Crystal record: InGaSbAlAs4 (I-4)

InGaSbAlAs4 was modelled from InGa2AlP4 (I-4; itself made from AlP by substitution) by replacing P by As, then replacing 50% of the Ga by Sb in an ordered pattern.

How was it computed?
Structure relaxed by r2SCAN in the program VASP. Relaxed separately: PBEsol (VASP) and the machine-learned potential PET-OMat-S+D3(BJ).

Computing times, on virtual CPUs of a shared Intel Xeon server
Method | k-points | One run
r2SCAN (VASP) | 9×9×9 | not given
r2SCAN (GPAW) | 9×9×9 | 8.3 min on 8 CPUs
PBEsol (VASP) | 9×9×9 | not given
TM (VASP) | 9×9×9 | not given
LAK (VASP) | 9×9×9 | not given
HSE06 (VASP) | 5×5×5 | not given
PET-OMat-S+D3(BJ) | n/a | under 1 s on 1 CPU
One run is the wall time to compute the 8-atom cell from scratch, at fixed geometry with those k-points, plus any analysis of its bands, orbitals and charges, which differs between methods.

A machine-learned potential finds that this structure, once disturbed, distorts and gains at least 28 meV per atom.

Where are the atoms?
data_InGaSbAlAs4
_symmetry_space_group_name_H-M 'I-4'
_symmetry_Int_Tables_number 82
_cell_length_a 5.909
_cell_length_b 5.909
_cell_length_c 12.35
_cell_angle_alpha 90
_cell_angle_beta 90
_cell_angle_gamma 90
loop_
_atom_site_label
_atom_site_fract_x
_atom_site_fract_y
_atom_site_fract_z
Al1 0 0.5 0.25
As1 0.2603 0.2617 0.1408
Sb1 0 0 0
Ga1 0.5 0 0.25
In1 0 0 0.5

Al has 4 As at 2.48 Å; In has 4 As at 2.65 Å; Ga has 4 As at 2.49 Å.

What does the calculation predict?
Formation energy (eV/atom): r2SCAN gives −0.169, PBEsol gives −0.045, PET-OMat-S+D3(BJ) gives −0.027
Volume per atom (Å³): r2SCAN gives 26.95, PBEsol gives 26.71, PET-OMat-S+D3(BJ) gives 26.78

It has no band gap in r2SCAN. The tight-binding model GFN1-xTB has no result, as it failed a test of convergence.

What is known of its stability?
At 0 K, PET-OMat-S+D3(BJ) finds it unstable against strain.